Pb4Sn4S4TeSe3 (I4/mmm)

Pb4Sn4S4TeSe3 was derived from PbSnSSe (Pmm2; itself made from PbS by substitution) by replacing 25% of the Se by Te in an ordered pattern.

Method
Structure relaxed by LDA in the program VASP. Relaxed separately: the machine-learned potential PET-OMAD-S.

Computing times, on virtual CPUs of a shared server
Method | k-points | One run
LDA (VASP) | 4×4×4 | 4.1 min on 4 CPUs
PET-OMAD-S | n/a | under 1 s on 1 CPU
One run is the wall time to compute the 16-atom cell from scratch, at fixed geometry with those k-points, plus any analysis of its bands, orbitals and charges, which differs between methods.

A machine-learned potential finds that this structure, once disturbed, distorts and gains at least 14 meV per atom. The formation energy's elemental references include the S8 molecule.

Structure
data_Pb4Sn4S4TeSe3
_symmetry_space_group_name_H-M 'I4/mmm'
_symmetry_Int_Tables_number 139
_cell_length_a 8.369
_cell_length_b 8.369
_cell_length_c 11.893
_cell_angle_alpha 90
_cell_angle_beta 90
_cell_angle_gamma 90
loop_
_atom_site_label
_atom_site_fract_x
_atom_site_fract_y
_atom_site_fract_z
S1 0.25 0.25 0.25
Te1 0 0 0
Se1 0 0.5 0
Se2 0 0 0.5
Sn1 0.2554 0.2554 0
Pb1 0 0 0.2555
Pb2 0 0.5 0.25

Sn has 2 S at 2.97, 3 Se at 2.89 to 2.96 and 1 Te at 3.02 Å.

Properties
Property | Method and value
Formation energy (eV/atom) | LDA gives −0.477, PET-OMAD-S gives −0.453
Volume per atom (Å³) | LDA gives 26.03, PET-OMAD-S gives 26.74
Bulk modulus (GPa) | PET-OMAD-S gives 51

It has no band gap in LDA.

Stability
At 0 K, PET-OMAD-S finds it unstable, with imaginary vibration at the zone centre (down to 111i cm⁻¹).